Relaxed structures: CaSnC2O6

Biaxial strain was applied to CaSnC2O6 in the (0001) plane. Positive strain is tensile. The atoms and the rest of the lattice relaxed, so that the only stress is the imposed one.

CaSnC2O6 (R-3), unstable to distortion according to a learned potential, relaxed in PBEsol (VASP):
{"group": "R-3", "cell": {"a": 5.105, "c": 17.349}, "sites": [["C", "6c", 0, 0, 0.2527], ["Ca", "3a", 0, 0, 0], ["O", "18f", 0.0239, 0.759, 0.7476], ["Sn", "3b", 0, 0, 0.5]]}

CaSnC2O6 (R-3), unstable to distortion according to a learned potential, relaxed in LDA (SIESTA):
{"group": "R-3", "cell": {"a": 5.072, "c": 16.852}, "sites": [["C", "6c", 0, 0, 0.2523], ["Ca", "3a", 0, 0, 0], ["O", "18f", 0.0307, 0.2697, 0.7481], ["Sn", "3b", 0, 0, 0.5]]}

CaSnC2O6 (R-3), -1.5% biaxial strain in the (0001) plane, relaxed in HSE06 (VASP):
{"group": "R-3", "cell": {"a": 5.033, "c": 18.113}, "sites": [["C", "6c", 0, 0, 0.2535], ["Ca", "3a", 0, 0, 0], ["O", "18f", 0.0186, 0.2641, 0.7468], ["Sn", "3b", 0, 0, 0.5]]}

CaSnC2O6 (R-3), -1.5% biaxial strain in the (0001) plane, relaxed in PBEsol (VASP):
{"group": "R-3", "cell": {"a": 5.028, "c": 17.77}, "sites": [["C", "6c", 0, 0, 0.253], ["Ca", "3a", 0, 0, 0], ["O", "18f", 0.0213, 0.7539, 0.7473], ["Sn", "3b", 0, 0, 0.5]]}

CaSnC2O6 (R-3), -1.5% biaxial strain in the (0001) plane, relaxed in r2SCAN (VASP):
{"group": "R-3", "cell": {"a": 5.044, "c": 17.876}, "sites": [["C", "6c", 0, 0, 0.2531], ["Ca", "3a", 0, 0, 0], ["O", "18f", 0.0209, 0.2658, 0.7472], ["Sn", "3b", 0, 0, 0.5]]}

CaSnC2O6 (R-3), -1.5% biaxial strain in the (0001) plane, relaxed in LDA (SIESTA):
{"group": "R-3", "cell": {"a": 4.996, "c": 17.323}, "sites": [["C", "6c", 0, 0, 0.2527], ["Ca", "3a", 0, 0, 0], ["O", "18f", 0.028, 0.7557, 0.7478], ["Sn", "3b", 0, 0, 0.5]]}

CaSnC2O6 (R-3), +1.5% biaxial strain in the (0001) plane, relaxed in HSE06 (VASP):
{"group": "R-3", "cell": {"a": 5.186, "c": 17.318}, "sites": [["C", "6c", 0, 0, 0.2529], ["Ca", "3a", 0, 0, 0], ["O", "18f", 0.0233, 0.259, 0.7473], ["Sn", "3b", 0, 0, 0.5]]}

CaSnC2O6 (R-3), +1.5% biaxial strain in the (0001) plane, relaxed in PBEsol (VASP):
{"group": "R-3", "cell": {"a": 5.181, "c": 16.929}, "sites": [["C", "6c", 0, 0, 0.2525], ["Ca", "3a", 0, 0, 0], ["O", "18f", 0.0255, 0.7635, 0.7477], ["Sn", "3b", 0, 0, 0.5]]}

CaSnC2O6 (R-3), +1.5% biaxial strain in the (0001) plane, relaxed in r2SCAN (VASP):
{"group": "R-3", "cell": {"a": 5.198, "c": 17.015}, "sites": [["C", "6c", 0, 0, 0.2525], ["Ca", "3a", 0, 0, 0], ["O", "18f", 0.026, 0.7652, 0.7478], ["Sn", "3b", 0, 0, 0.5]]}

CaSnC2O6 (R-3), +1.5% biaxial strain in the (0001) plane, relaxed in LDA (SIESTA):
{"group": "R-3", "cell": {"a": 5.148, "c": 16.39}, "sites": [["C", "6c", 0, 0, 0.2522], ["Ca", "3a", 0, 0, 0], ["O", "18f", 0.0315, 0.765, 0.7481], ["Sn", "3b", 0, 0, 0.5]]}

CaSnC2O6 (R-3), +3% biaxial strain in the (0001) plane, relaxed in HSE06 (VASP):
{"group": "R-3", "cell": {"a": 5.263, "c": 16.939}, "sites": [["C", "6c", 0, 0, 0.2529], ["Ca", "3a", 0, 0, 0], ["O", "18f", 0.0242, 0.7682, 0.7473], ["Sn", "3b", 0, 0, 0.5]]}

CaSnC2O6 (R-3), +3% biaxial strain in the (0001) plane, relaxed in PBEsol (VASP):
{"group": "R-3", "cell": {"a": 5.258, "c": 16.52}, "sites": [["C", "6c", 0, 0, 0.2525], ["Ca", "3a", 0, 0, 0], ["O", "18f", 0.026, 0.7672, 0.7477], ["Sn", "3b", 0, 0, 0.5]]}

CaSnC2O6 (R-3), +3% biaxial strain in the (0001) plane, relaxed in r2SCAN (VASP):
{"group": "R-3", "cell": {"a": 5.274, "c": 16.597}, "sites": [["C", "6c", 0, 0, 0.2525], ["Ca", "3a", 0, 0, 0], ["O", "18f", 0.0267, 0.769, 0.7477], ["Sn", "3b", 0, 0, 0.5]]}

CaSnC2O6 (R-3), +3% biaxial strain in the (0001) plane, relaxed in LDA (SIESTA):
{"group": "R-3", "cell": {"a": 5.224, "c": 15.935}, "sites": [["C", "6c", 0, 0, 0.2524], ["Ca", "3a", 0, 0, 0], ["O", "18f", 0.0311, 0.7682, 0.7479], ["Sn", "3b", 0, 0, 0.5]]}

CaSnC2O6 (R-3), +3% biaxial strain in the (0001) plane, other dimensions held, relaxed in HSE06 (VASP):
{"group": "R-3", "cell": {"a": 5.263, "c": 17.714}, "sites": [["C", "6c", 0, 0, 0.2531], ["Ca", "3a", 0, 0, 0], ["O", "18f", 0.0225, 0.7668, 0.747], ["Sn", "3b", 0, 0, 0.5]]}

CaSnC2O6 (R-3), +3% biaxial strain in the (0001) plane, other dimensions held, relaxed in PBEsol (VASP):
{"group": "R-3", "cell": {"a": 5.258, "c": 17.35}, "sites": [["C", "6c", 0, 0, 0.2528], ["Ca", "3a", 0, 0, 0], ["O", "18f", 0.0243, 0.7657, 0.7474], ["Sn", "3b", 0, 0, 0.5]]}

CaSnC2O6 (R-3), +3% biaxial strain in the (0001) plane, other dimensions held, relaxed in r2SCAN (VASP):
{"group": "R-3", "cell": {"a": 5.274, "c": 17.444}, "sites": [["C", "6c", 0, 0, 0.2528], ["Ca", "3a", 0, 0, 0], ["O", "18f", 0.0252, 0.7676, 0.7474], ["Sn", "3b", 0, 0, 0.5]]}

CaSnC2O6 (R-3), +3% biaxial strain in the (0001) plane, other dimensions held, relaxed in LDA (SIESTA):
{"group": "R-3", "cell": {"a": 5.224, "c": 16.851}, "sites": [["C", "6c", 0, 0, 0.2526], ["Ca", "3a", 0, 0, 0], ["O", "18f", 0.0301, 0.7669, 0.7477], ["Sn", "3b", 0, 0, 0.5]]}
